Sc4In2AlN7 (I4mm)

This crystal was modelled from Sc4In2GaN7 (I4mm; itself made from ScN by substitution) by replacing Ga by Al.

Structure relaxed by r2SCAN in the program VASP. Relaxed separately: PBEsol (VASP) and the machine-learned potential MACE-MPA-0.

Computing times, on virtual CPUs of a shared Intel Xeon server
Method | k-points | One run
r2SCAN (VASP) | 10×10×10 | 3.2 min on 12 CPUs
PBEsol (VASP) | 10×10×10 | 2.4 min on 6 CPUs
revTPSS (VASP) | 10×10×10 | 23 min on 4 CPUs
MACE-MPA-0 | n/a | under 1 s on 1 CPU
One run is the wall time to compute the 14-atom cell from scratch, at fixed geometry with those k-points, plus any analysis of its bands, orbitals and charges, which differs between methods.

A machine-learned potential finds that this structure, once disturbed, distorts and gains at least 5 meV per atom.

data_Sc4In2AlN7
_symmetry_space_group_name_H-M 'I4mm'
_symmetry_Int_Tables_number 107
_cell_length_a 3.195
_cell_length_b 3.195
_cell_length_c 31.434
_cell_angle_alpha 90
_cell_angle_beta 90
_cell_angle_gamma 90
loop_
_atom_site_label
_atom_site_fract_x
_atom_site_fract_y
_atom_site_fract_z
N1 0 0 0.073
N2 0 0 0.643
N3 0 0 0.2204
N4 0 0 0.7861
N5 0 0 0.3503
N6 0 0 0.9272
N7 0 0 0.5019
Sc1 0 0 0.0004
Sc2 0 0 0.5723
Sc3 0 0 0.1443
Sc4 0 0 0.8522
Al1 0 0 0.2859
In1 0 0 0.7168
In2 0 0 0.4261

Property | r2SCAN | PBEsol | MACE-MPA-0
Band gap (eV) | 0.52 | 0.07 | n/a
Formation energy (eV/atom) | −1.374 | −1.265 | −1.147
Volume per atom (Å³) | 11.46 | 11.28 | 11.60
Harmonic-mean electron mass (m_e) | 0.292 | n/a | n/a
Harmonic-mean hole mass (m_e) | 0.64 | n/a | n/a

In r2SCAN the gap is indirect; the valence edge is mainly N p; the conduction edge is mainly Sc d.

At 0 K, MACE-MPA-0 finds it unstable, with imaginary vibration at the zone centre (down to 199i cm⁻¹).